Crystal record: LuSc2In2N5 (Imm2)

LuSc2In2N5 was modelled from YSc2In2N5 (Imm2; itself made from ScN by substitution) by replacing Y by Lu.

The geometry is from r2SCAN (our DFT code, 500 eV cutoff) under symmetry constraints. Single-point runs followed with the hybrid HSE06 (our DFT code).

Computing times, on virtual CPUs of a shared AMD EPYC server
Method | k-points | One run
r2SCAN (our DFT code) | 8×8×8 | 2 min on 1 CPU
mBEEF (VASP) | 8×8×8 | not given
r2SCAN+SOC (our DFT code) | 8×8×8 | 2.9 min on 2 CPUs
HSE06 (our DFT code) | 4×4×4 | 98 s on 1 CPU
HISS+SOC (our DFT code) | 4×4×4 | 5 min on 4 CPUs
One run is the wall time to compute the 10-atom cell from scratch, at fixed geometry with those k-points, plus any analysis of its bands, orbitals and charges, which differs between methods.

For the thermal conductivity, force constants were fitted to randomly displaced supercells, with k-meshes of their own, for the phonons' Boltzmann equation with three-phonon, four-phonon and isotope scattering. The crystal is perfect, ordered and at its 0 K volume, and conduction and scattering by electrons are left out. With r2SCAN or PBEsol, half of about 90 measured crystals came within a fifth and nine in ten within a factor of 2, not counting the softest and most anharmonic, for which no value is given. Heat that tunnels between modes is added, by Wigner's formula. A random alloy can conduct several times less than an ordered one, and tens of times less if its masses differ widely. A learned potential lacks long-range dipole forces, and is typically 10 to 25% from DFT.

The crystal is orthorhombic (Imm2). Its primitive cell in POSCAR format:
LuSc2In2N5
1.0
-3.2724 0 0
0 4.6303 0
1.6362 -2.3152 -8.1035
N Sc Lu In
5 2 1 2
Direct
0.1979 0.6979 0.3958
0.7979 0.2979 0.5959
0.4053 0.9053 0.8105
0.0039 0.5039 0.0079
0.5953 0.0953 0.1906
0.0023 0.0023 0.0045
0.6002 0.6002 0.2005
0.4001 0.4001 0.8003
0.197 0.197 0.3941
0.8 0.8 0.6

Method | Band gap (eV) | Formation energy (eV/atom) | Volume per atom (Å³) | Mean lattice thermal conductivity at 300 K (W/(m K))
r2SCAN | 1.57 | −1.237 | 12.28 | 9.98
HSE06 | 2.31 | n/a | n/a | n/a

In r2SCAN the valence edge is mainly N p; the conduction edge is mainly Sc d. The machine-learned potential PET-OMat-S disagrees on the mean lattice thermal conductivity at 300 K, giving 7.24 W/(m K).

At 0 K, r2SCAN finds no imaginary vibration at the zone centre.